Relaxed structures: Y2Sc5InN8

In Y2Sc5InN8, one Y atom in 6 was replaced by Cd, Lu or Hf. All runs used one cell of 48 atoms, in which the atoms and the lattice relaxed.

Y2Sc5InN8 (C2/m), relaxed in r2SCAN+rVV10:
{"group": "C2/m", "cell": {"a": 10.835, "b": 3.271, "c": 11.283, "beta": 100.35}, "sites": [["In", "2c", 0, 0, 0.5], ["N", "4i", 0.1163, 0.5, 0.9357], ["N", "4i", 0.1201, 0, 0.1942], ["N", "4i", 0.1222, 0, 0.6829], ["N", "4i", 0.1339, 0.5, 0.4347], ["Sc", "2a", 0, 0, 0], ["Sc", "4i", 0.0042, 0.5, 0.2547], ["Sc", "4i", 0.249, 0.5, 0.6198], ["Y", "4i", 0.2485, 0, 0.8703]]}

Y2Sc5InN8 (C2/m), relaxed in HSE06:
{"group": "C2/m", "cell": {"a": 10.831, "b": 3.27, "c": 11.279, "beta": 100.38}, "sites": [["In", "2c", 0, 0, 0.5], ["N", "4i", 0.1163, 0.5, 0.9357], ["N", "4i", 0.1205, 0, 0.1942], ["N", "4i", 0.1218, 0, 0.6827], ["N", "4i", 0.1341, 0.5, 0.4348], ["Sc", "2a", 0, 0, 0], ["Sc", "4i", 0.0047, 0.5, 0.2548], ["Sc", "4i", 0.2487, 0.5, 0.6196], ["Y", "4i", 0.2482, 0, 0.8702]]}

Cd substituting for Y in Y2Sc5InN8 (C2/m), 1 in 6, relaxed in r2SCAN:
48
Lattice="5.4257 4.9034 -0.0094 -5.4257 4.9034 0.0094 -1.9924 0 11.1218" pbc="T T T"
Sc 0.016 3.282 0.027
Sc 5.407 4.903 0.025
Sc 0.016 6.525 0.027
N -1.332 1.678 0.692
N -1.377 4.903 0.727
N -1.332 8.129 0.692
Cd 2.461 4.903 1.403
Y -2.955 3.227 1.453
Y -2.955 6.58 1.453
N 0.872 3.233 2.184
N -4.517 4.903 2.152
N 0.872 6.574 2.184
Sc -0.487 1.614 2.824
Sc -0.426 4.903 2.807
Sc -0.487 8.192 2.824
N -1.975 3.253 3.526
N -1.975 6.554 3.526
N 3.485 4.903 3.57
Sc 1.97 3.291 4.187
Sc -3.464 4.903 4.236
Sc 1.97 6.515 4.187
N 0.588 1.632 4.84
N 0.585 4.903 4.82
N 0.588 8.175 4.84
In -0.995 3.261 5.55
In -6.408 4.903 5.587
In -0.995 6.546 5.55
N -2.582 1.632 6.302
N -2.576 4.903 6.273
N -2.582 8.175 6.302
Sc -3.952 3.257 6.896
Sc 1.468 4.903 6.883
Sc -3.952 6.55 6.896
N -0.034 3.268 7.591
N -5.467 4.903 7.619
N -0.034 6.539 7.591
Sc -1.531 1.639 8.293
Sc -1.527 4.903 8.294
Sc -1.531 8.168 8.293
N -2.921 3.264 8.951
N 2.52 4.903 8.971
N -2.921 6.543 8.951
Y 0.963 3.283 9.705
Y -4.462 4.903 9.693
Y 0.963 6.524 9.705
N -0.651 4.903 10.316
N -0.585 1.645 10.411
N -0.585 8.162 10.411

Cd substituting for Y in Y2Sc5InN8 (C2/m), 1 in 6, relaxed in PBEsol:
48
Lattice="5.3911 4.8728 -0.0093 -5.3911 4.8728 0.0093 -1.9796 0 11.046" pbc="T T T"
Sc 0.015 3.262 0.026
Sc 5.373 4.873 0.024
Sc 0.015 6.484 0.026
N -1.32 1.671 0.686
N -1.367 4.873 0.724
N -1.32 8.075 0.686
Y -2.939 3.206 1.44
Cd 2.44 4.873 1.385
Y -2.939 6.539 1.44
N -4.49 4.873 2.132
N 0.861 3.21 2.17
N 0.861 6.536 2.17
Sc -0.487 1.604 2.803
Sc -0.427 4.873 2.788
Sc -0.487 8.142 2.803
N -1.965 3.232 3.493
N 3.463 4.873 3.541
N -1.965 6.514 3.493
Sc 1.957 3.271 4.155
Sc -3.442 4.873 4.204
Sc 1.957 6.475 4.155
N 0.594 1.622 4.801
N 0.59 4.873 4.779
N 0.594 8.124 4.801
In -0.989 3.24 5.512
In -0.989 6.506 5.512
In -6.365 4.873 5.552
N -2.569 4.873 6.235
N -2.575 1.621 6.266
N -2.575 8.125 6.266
Sc 1.459 4.873 6.84
Sc -3.926 3.237 6.854
Sc -3.926 6.509 6.854
N -0.032 3.248 7.548
N -0.032 6.498 7.548
N -5.429 4.873 7.577
Sc -1.517 1.629 8.237
Sc -1.514 4.873 8.239
Sc -1.517 8.117 8.237
N -2.9 3.243 8.892
N 2.507 4.873 8.915
N -2.9 6.503 8.892
Y 0.959 3.262 9.643
Y -4.432 4.873 9.63
Y 0.959 6.483 9.643
N -0.651 4.873 10.24
N -0.581 1.636 10.34
N -0.581 8.11 10.34

Cd substituting for Y in Y2Sc5InN8 (C2/m), 1 in 6, relaxed in r2SCAN+rVV10:
48
Lattice="5.413 4.8918 -0.0082 -5.413 4.8918 0.0082 -1.9853 0 11.0979" pbc="T T T"
Sc 0.016 3.275 0.026
Sc 5.395 4.892 0.026
Sc 0.016 6.509 0.026
N -1.33 1.673 0.691
N -1.375 4.892 0.725
N -1.33 8.111 0.691
Y -2.95 3.219 1.449
Cd 2.453 4.892 1.399
Y -2.95 6.565 1.449
N -4.507 4.892 2.146
N 0.869 3.226 2.179
N 0.869 6.558 2.179
Sc -0.489 1.61 2.818
Sc -0.429 4.892 2.803
Sc -0.489 8.173 2.818
N -1.971 3.246 3.517
N -1.971 6.538 3.517
N 3.475 4.892 3.561
Sc 1.965 3.283 4.178
Sc -3.455 4.892 4.224
Sc 1.965 6.5 4.178
N 0.585 1.629 4.83
N 0.582 4.892 4.811
N 0.585 8.155 4.83
In -0.991 3.253 5.538
In -0.991 6.53 5.538
In -6.392 4.892 5.574
N -2.572 1.628 6.287
N -2.567 4.892 6.259
N -2.572 8.156 6.287
Sc -3.941 3.25 6.882
Sc 1.467 4.892 6.871
Sc -3.941 6.534 6.882
N -0.03 3.26 7.577
N -5.449 4.892 7.603
N -0.03 6.523 7.577
Sc -1.522 1.635 8.275
Sc -1.519 4.892 8.275
Sc -1.522 8.149 8.275
N -2.91 3.256 8.932
N -2.91 6.528 8.932
N 2.518 4.892 8.953
Y 0.965 3.275 9.686
Y -4.447 4.892 9.673
Y 0.965 6.508 9.686
N -0.647 4.892 10.296
N -0.582 1.641 10.388
N -0.582 8.142 10.388

Cd substituting for Y in Y2Sc5InN8 (C2/m), 1 in 6, relaxed in HSE06:
48
Lattice="5.4121 4.8885 -0.0131 -5.4121 4.8885 0.0131 -1.995 0 11.0971" pbc="T T T"
Sc 0.016 3.273 0.026
Sc 5.394 4.888 0.022
Sc 0.016 6.504 0.026
N -1.331 1.672 0.692
N -1.374 4.888 0.726
N -1.331 8.105 0.692
Cd 2.454 4.888 1.398
Y -2.948 3.218 1.452
Y -2.948 6.559 1.452
N 0.871 3.223 2.178
N -4.506 4.888 2.151
N 0.871 6.554 2.178
Sc -0.487 1.609 2.819
Sc -0.425 4.888 2.801
Sc -0.487 8.168 2.819
N -1.972 3.243 3.521
N -1.972 6.534 3.521
N 3.475 4.888 3.561
Sc 1.966 3.281 4.177
Sc -3.454 4.888 4.227
Sc 1.966 6.496 4.177
N 0.581 1.628 4.83
N 0.578 4.888 4.81
N 0.581 8.149 4.83
In -0.996 3.251 5.537
In -0.996 6.526 5.537
In -6.396 4.888 5.578
N -2.578 1.627 6.288
N -2.573 4.888 6.261
N -2.578 8.15 6.288
Sc -3.952 3.247 6.882
Sc 1.456 4.888 6.866
Sc -3.952 6.53 6.882
N -0.038 3.258 7.572
N -5.458 4.888 7.604
N -0.038 6.519 7.572
Sc -1.534 1.634 8.273
Sc -1.531 4.888 8.271
Sc -1.534 8.143 8.273
N -2.92 3.254 8.932
N 2.505 4.888 8.947
N -2.92 6.523 8.932
Y 0.953 3.272 9.682
Y -4.458 4.888 9.674
Y 0.953 6.505 9.682
N -0.656 4.888 10.294
N -0.591 1.641 10.386
N -0.591 8.136 10.386

Lu substituting for Y in Y2Sc5InN8 (C2/m), 1 in 6, relaxed in r2SCAN:
48
Lattice="5.4199 4.9104 -0.0132 -5.4199 4.9104 0.0132 -1.9981 0 11.1129" pbc="T T T"
Sc 0.009 3.281 0.008
Sc 5.412 4.91 -0.004
Sc 0.009 6.54 0.008
N -1.407 1.616 0.734
N -1.387 4.91 0.717
N -1.407 8.205 0.734
Y -2.952 3.267 1.449
Lu 2.469 4.91 1.435
Y -2.952 6.554 1.449
N 0.932 3.294 2.141
N 0.932 6.527 2.141
N -4.508 4.91 2.168
Sc -0.471 1.631 2.824
Sc -0.453 4.91 2.822
Sc -0.471 8.189 2.824
N -1.956 3.272 3.525
N 3.451 4.91 3.483
N -1.956 6.549 3.525
Sc 1.961 3.279 4.208
Sc -3.46 4.91 4.229
Sc 1.961 6.542 4.208
N 0.58 1.636 4.824
N 0.585 4.91 4.825
N 0.58 8.185 4.824
In 4.417 4.91 5.538
In -0.999 3.273 5.555
In -0.999 6.548 5.555
N -2.58 1.635 6.28
N -2.581 4.91 6.287
N -2.58 8.186 6.28
Sc -3.96 3.272 6.893
Sc 1.462 4.91 6.88
Sc -3.96 6.549 6.893
N -0.039 3.275 7.589
N -5.459 4.91 7.599
N -0.039 6.546 7.589
Sc -1.535 1.637 8.286
Sc -1.537 4.91 8.281
Sc -1.535 8.184 8.286
N 2.507 4.91 8.947
N -2.91 3.275 8.961
N -2.91 6.546 8.961
Y 0.954 3.277 9.674
Y -4.467 4.91 9.68
Y 0.954 6.544 9.674
N -0.612 1.638 10.398
N -0.597 4.91 10.428
N -0.612 8.183 10.398

Lu substituting for Y in Y2Sc5InN8 (C2/m), 1 in 6, relaxed in PBEsol:
48
Lattice="5.3847 4.8801 -0.0132 -5.3847 4.8801 0.0132 -1.9853 0 11.0373" pbc="T T T"
Sc 0.007 3.259 0.008
Sc 5.377 4.88 -0.005
Sc 0.007 6.501 0.008
N -1.398 1.606 0.728
N -1.378 4.88 0.713
N -1.398 8.154 0.728
Y -2.936 3.247 1.436
Lu 2.449 4.88 1.422
Y -2.936 6.513 1.436
N 0.923 3.273 2.124
N 0.923 6.487 2.124
N -4.481 4.88 2.15
Sc -0.472 1.622 2.803
Sc -0.455 4.88 2.802
Sc -0.472 8.138 2.803
N -1.944 3.252 3.493
N 3.427 4.88 3.451
N -1.944 6.508 3.493
Sc 1.946 3.258 4.176
Sc -3.44 4.88 4.197
Sc 1.946 6.502 4.176
N 0.587 1.626 4.784
N 0.591 4.88 4.786
N 0.587 8.134 4.784
In -0.992 3.253 5.517
In 4.389 4.88 5.5
In -0.992 6.507 5.517
N -2.573 1.625 6.244
N -2.573 8.135 6.244
N -2.574 4.88 6.251
Sc -3.932 3.252 6.85
Sc 1.454 4.88 6.838
Sc -3.932 6.508 6.85
N -0.038 3.255 7.546
N -0.038 6.505 7.546
N -5.423 4.88 7.555
Sc -1.521 1.627 8.232
Sc -1.522 4.88 8.228
Sc -1.521 8.133 8.232
N -2.889 3.254 8.903
N 2.493 4.88 8.889
N -2.889 6.506 8.903
Y 0.95 3.256 9.611
Y -4.435 4.88 9.617
Y 0.95 6.504 9.611
N -0.609 1.628 10.327
N -0.609 8.132 10.327
N -0.594 4.88 10.356

Lu substituting for Y in Y2Sc5InN8 (C2/m), 1 in 6, relaxed in r2SCAN+rVV10:
48
Lattice="5.4073 4.899 -0.0121 -5.4073 4.899 0.0121 -1.9913 0 11.0896" pbc="T T T"
Sc 0.008 3.272 0.009
Sc 5.399 4.899 -0.003
Sc 0.008 6.526 0.009
N -1.404 1.612 0.732
N -1.384 4.899 0.716
N -1.404 8.186 0.732
Y -2.947 3.26 1.444
Lu 2.461 4.899 1.432
Y -2.947 6.538 1.444
N 0.929 3.286 2.137
N 0.929 6.512 2.137
N -4.499 4.899 2.162
Sc -0.473 1.628 2.818
Sc -0.455 4.899 2.817
Sc -0.473 8.17 2.818
N -1.952 3.265 3.516
N 3.441 4.899 3.476
N -1.952 6.533 3.516
Sc 1.956 3.271 4.199
Sc -3.452 4.899 4.219
Sc 1.956 6.527 4.199
N 0.578 1.632 4.814
N 0.582 4.899 4.816
N 0.578 8.166 4.814
In -0.995 3.266 5.543
In 4.408 4.899 5.527
In -0.995 6.532 5.543
N -2.57 1.631 6.266
N -2.571 4.899 6.274
N -2.57 8.167 6.266
Sc -3.949 3.265 6.879
Sc 1.46 4.899 6.868
Sc -3.949 6.533 6.879
N -0.036 3.267 7.574
N -5.443 4.899 7.583
N -0.036 6.531 7.574
Sc -1.527 1.633 8.268
Sc -1.529 4.899 8.264
Sc -1.527 8.165 8.268
N -2.9 3.267 8.943
N 2.505 4.899 8.929
N -2.9 6.531 8.943
Y 0.956 3.269 9.656
Y -4.453 4.899 9.66
Y 0.956 6.529 9.656
N -0.609 1.634 10.376
N -0.594 4.899 10.407
N -0.609 8.164 10.376

Lu substituting for Y in Y2Sc5InN8 (C2/m), 1 in 6, relaxed in HSE06:
48
Lattice="5.4074 4.8983 -0.0136 -5.4074 4.8983 0.0136 -1.9944 0 11.0882" pbc="T T T"
Sc 0.007 3.271 0.007
Sc 5.401 4.898 -0.006
Sc 0.007 6.526 0.007
N -1.4 1.617 0.728
N -1.385 4.898 0.716
N -1.4 8.179 0.728
Y -2.944 3.26 1.445
Lu 2.464 4.898 1.431
Y -2.944 6.536 1.445
N 0.928 3.281 2.14
N 0.928 6.516 2.14
N -4.494 4.898 2.164
Sc -0.466 1.629 2.82
Sc -0.452 4.898 2.819
Sc -0.466 8.168 2.82
N -1.95 3.264 3.518
N 3.447 4.898 3.484
N -1.95 6.532 3.518
Sc 1.959 3.27 4.202
Sc -3.449 4.898 4.221
Sc 1.959 6.527 4.202
N 0.578 1.632 4.815
N 0.582 4.898 4.816
N 0.578 8.165 4.815
In -0.997 3.265 5.543
In 4.408 4.898 5.527
In -0.997 6.532 5.543
N -2.574 1.631 6.266
N -2.575 4.898 6.272
N -2.574 8.165 6.266
Sc -3.954 3.264 6.877
Sc 1.455 4.898 6.864
Sc -3.954 6.532 6.877
N -0.042 3.267 7.57
N -5.449 4.898 7.581
N -0.042 6.53 7.57
Sc -1.535 1.633 8.266
Sc -1.536 4.898 8.262
Sc -1.535 8.163 8.266
N -2.908 3.266 8.94
N 2.497 4.898 8.926
N -2.908 6.53 8.94
Y 0.95 3.268 9.651
Y -4.459 4.898 9.659
Y 0.95 6.529 9.651
N -0.61 1.634 10.374
N -0.6 4.898 10.397
N -0.61 8.163 10.374

Hf substituting for Y in Y2Sc5InN8 (C2/m), 1 in 6, relaxed in r2SCAN:
48
Lattice="5.4008 4.8983 -0.0088 -5.4008 4.8983 0.0088 -1.982 0 11.0989" pbc="T T T"
Sc 0.016 3.281 0.005
Sc 5.387 4.898 0
Sc 0.016 6.516 0.005
N -1.377 4.898 0.716
N -1.459 1.555 0.767
N -1.459 8.241 0.767
Y -2.944 3.262 1.438
Hf 2.461 4.898 1.43
Y -2.944 6.535 1.438
N 0.975 3.335 2.113
N 0.975 6.461 2.113
N -4.5 4.898 2.167
Sc -0.478 1.621 2.816
Sc -0.453 4.898 2.81
Sc -0.478 8.175 2.816
N 3.405 4.898 3.41
N -1.946 3.264 3.514
N -1.946 6.533 3.514
Sc 1.958 3.27 4.201
Sc -3.443 4.898 4.21
Sc 1.958 6.527 4.201
N 0.565 1.629 4.811
N 0.582 4.898 4.82
N 0.565 8.167 4.811
In -0.989 3.266 5.546
In 4.405 4.898 5.544
In -0.989 6.531 5.546
N -2.55 1.627 6.25
N -2.557 4.898 6.282
N -2.55 8.17 6.25
Sc -3.946 3.265 6.888
Sc 1.463 4.898 6.88
Sc -3.946 6.531 6.888
N -0.022 3.271 7.584
N -5.418 4.898 7.584
N -0.022 6.526 7.584
Sc -1.53 4.898 8.247
Sc -1.519 1.633 8.288
Sc -1.519 8.164 8.288
N 2.508 4.898 8.939
N -2.879 3.27 8.958
N -2.879 6.527 8.958
Y 0.961 3.267 9.668
Y -4.442 4.898 9.674
Y 0.961 6.529 9.668
N -0.614 1.636 10.39
N -0.614 8.16 10.39
N -0.542 4.898 10.515

Hf substituting for Y in Y2Sc5InN8 (C2/m), 1 in 6, relaxed in PBEsol:
48
Lattice="5.3654 4.8672 -0.0083 -5.3654 4.8672 0.0083 -1.9681 0 11.025" pbc="T T T"
Sc 0.012 3.257 0.005
Sc 5.352 4.867 0
Sc 0.012 6.478 0.005
N -1.368 4.867 0.712
N -1.446 1.549 0.759
N -1.446 8.185 0.759
Y -2.927 3.241 1.425
Hf 2.441 4.867 1.417
Y -2.927 6.493 1.425
N 0.963 3.311 2.098
N -4.474 4.867 2.149
N 0.963 6.423 2.098
Sc -0.476 1.613 2.795
Sc -0.454 4.867 2.79
Sc -0.476 8.121 2.795
N 3.382 4.867 3.383
N -1.935 3.243 3.482
N -1.935 6.491 3.482
Sc 1.944 3.249 4.17
Sc -3.422 4.867 4.178
Sc 1.944 6.485 4.17
N 0.571 1.619 4.774
N 0.588 4.867 4.782
N 0.571 8.115 4.774
In -0.982 3.246 5.511
In 4.376 4.867 5.505
In -0.982 6.489 5.511
N -2.541 1.618 6.216
N -2.548 4.867 6.247
N -2.541 8.117 6.216
Sc -3.917 3.245 6.846
Sc 1.456 4.867 6.839
Sc -3.917 6.49 6.846
N -0.018 3.25 7.543
N -5.381 4.867 7.541
N -0.018 6.484 7.543
Sc -1.504 1.622 8.234
Sc -1.514 4.867 8.2
Sc -1.504 8.112 8.234
N -2.857 3.249 8.902
N 2.495 4.867 8.883
N -2.857 6.486 8.902
Y 0.956 3.247 9.606
Y -4.411 4.867 9.612
Y 0.956 6.488 9.606
N -0.609 1.625 10.321
N -0.609 8.109 10.321
N -0.54 4.867 10.439

Hf substituting for Y in Y2Sc5InN8 (C2/m), 1 in 6, relaxed in r2SCAN+rVV10:
48
Lattice="5.3884 4.887 -0.0081 -5.3884 4.887 0.0081 -1.976 0 11.0748" pbc="T T T"
Sc 0.014 3.272 0.006
Sc 5.375 4.887 0
Sc 0.014 6.502 0.006
N -1.374 4.887 0.715
N -1.454 1.553 0.765
N -1.454 8.221 0.765
Y -2.939 3.255 1.434
Hf 2.453 4.887 1.427
Y -2.939 6.519 1.434
N 0.97 3.327 2.109
N 0.97 6.447 2.109
N -4.491 4.887 2.161
Sc -0.477 1.619 2.81
Sc -0.455 4.887 2.806
Sc -0.477 8.155 2.81
N 3.397 4.887 3.403
N -1.942 3.257 3.506
N -1.942 6.517 3.506
Sc 1.953 3.262 4.192
Sc -3.434 4.887 4.199
Sc 1.953 6.512 4.192
N 0.563 1.626 4.801
N 0.58 4.887 4.81
N 0.563 8.148 4.801
In -0.986 3.259 5.535
In 4.395 4.887 5.53
In -0.986 6.516 5.535
N -2.541 1.623 6.237
N -2.541 8.151 6.237
N -2.548 4.887 6.268
Sc -3.935 3.258 6.874
Sc 1.461 4.887 6.867
Sc -3.935 6.516 6.874
N -0.019 3.263 7.569
N -5.404 4.887 7.567
N -0.019 6.511 7.569
Sc -1.522 4.887 8.233
Sc -1.511 1.629 8.269
Sc -1.511 8.145 8.269
N -2.87 3.262 8.939
N 2.505 4.887 8.92
N -2.87 6.512 8.939
Y 0.961 3.26 9.648
Y 0.961 6.514 9.648
Y -4.43 4.887 9.653
N -0.611 1.632 10.368
N -0.611 8.142 10.368
N -0.54 4.887 10.491
